Relaxed structures: Ba2CaWS6

In Ba2CaWS6, one Ba atom in 6 was replaced by Y or La. All runs used one cell of 30 atoms, in which the atoms and the lattice relaxed.

Ba2CaWS6 (I4/m), relaxed in r2SCAN (VASP):
{"group": "I4/m", "cell": {"a": 6.991, "c": 10.314}, "sites": [["Ba", "4d", 0, 0.5, 0.25], ["Ca", "2a", 0, 0, 0], ["S", "4e", 0, 0, 0.2666], ["S", "8h", 0.1731, 0.7085, 0.5], ["W", "2b", 0, 0, 0.5]]}

Y substituting for Ba in Ba2CaWS6 (I4/m), 1 in 6, spin-polarized, relaxed in PBEsol (GPAW):
{"group": "I-4", "cell": {"a": 6.76, "c": 31.034}, "sites": [["Ba", "2b", 0, 0, 0.5], ["Ba", "4e", 0, 0, 0.1566], ["Ba", "4e", 0, 0, 0.3243], ["Ca", "2c", 0, 0.5, 0.25], ["Ca", "4f", 0, 0.5, 0.5829], ["S", "4f", 0, 0.5, 0.0037], ["S", "4f", 0, 0.5, 0.1606], ["S", "4f", 0, 0.5, 0.6707], ["S", "8g", 0.156, 0.1927, 0.4113], ["S", "8g", 0.156, 0.1943, 0.0693], ["S", "8g", 0.1682, 0.2017, 0.7594], ["W", "2d", 0, 0.5, 0.75], ["W", "4f", 0, 0.5, 0.0839], ["Y", "2a", 0, 0, 0]]}

La substituting for Ba in Ba2CaWS6 (I4/m), 1 in 6, spin-polarized, relaxed in PBEsol (GPAW):
{"group": "I-4", "cell": {"a": 6.82, "c": 30.836}, "sites": [["Ba", "2d", 0, 0.5, 0.75], ["Ba", "4f", 0, 0.5, 0.0898], ["Ba", "4f", 0, 0.5, 0.5766], ["Ca", "2b", 0, 0, 0.5], ["Ca", "4e", 0, 0, 0.1668], ["La", "2c", 0, 0.5, 0.25], ["S", "4e", 0, 0, 0.0788], ["S", "4e", 0, 0, 0.2543], ["S", "4e", 0, 0, 0.4109], ["S", "8g", 0.1617, 0.6969, 0.6632], ["S", "8g", 0.1622, 0.6958, 0.3243], ["S", "8g", 0.1716, 0.7031, 0.0063], ["W", "2a", 0, 0, 0], ["W", "4e", 0, 0, 0.3344]]}

La substituting for Ba in Ba2CaWS6 (I4/m), 1 in 6, spin-polarized, relaxed in r2SCAN (VASP):
{"group": "I-4", "cell": {"a": 6.93, "c": 30.941}, "sites": [["Ba", "2b", 0, 0, 0.5], ["Ba", "4e", 0, 0, 0.1625], ["Ba", "4e", 0, 0, 0.3282], ["Ca", "2c", 0, 0.5, 0.25], ["Ca", "4f", 0, 0.5, 0.5834], ["La", "2a", 0, 0, 0], ["S", "4f", 0, 0.5, 0.0042], ["S", "4f", 0, 0.5, 0.1601], ["S", "4f", 0, 0.5, 0.6716], ["S", "8g", 0.1634, 0.1973, 0.0752], ["S", "8g", 0.1647, 0.2027, 0.4143], ["S", "8g", 0.1759, 0.2083, 0.7538], ["W", "2d", 0, 0.5, 0.75], ["W", "4f", 0, 0.5, 0.0836]]}
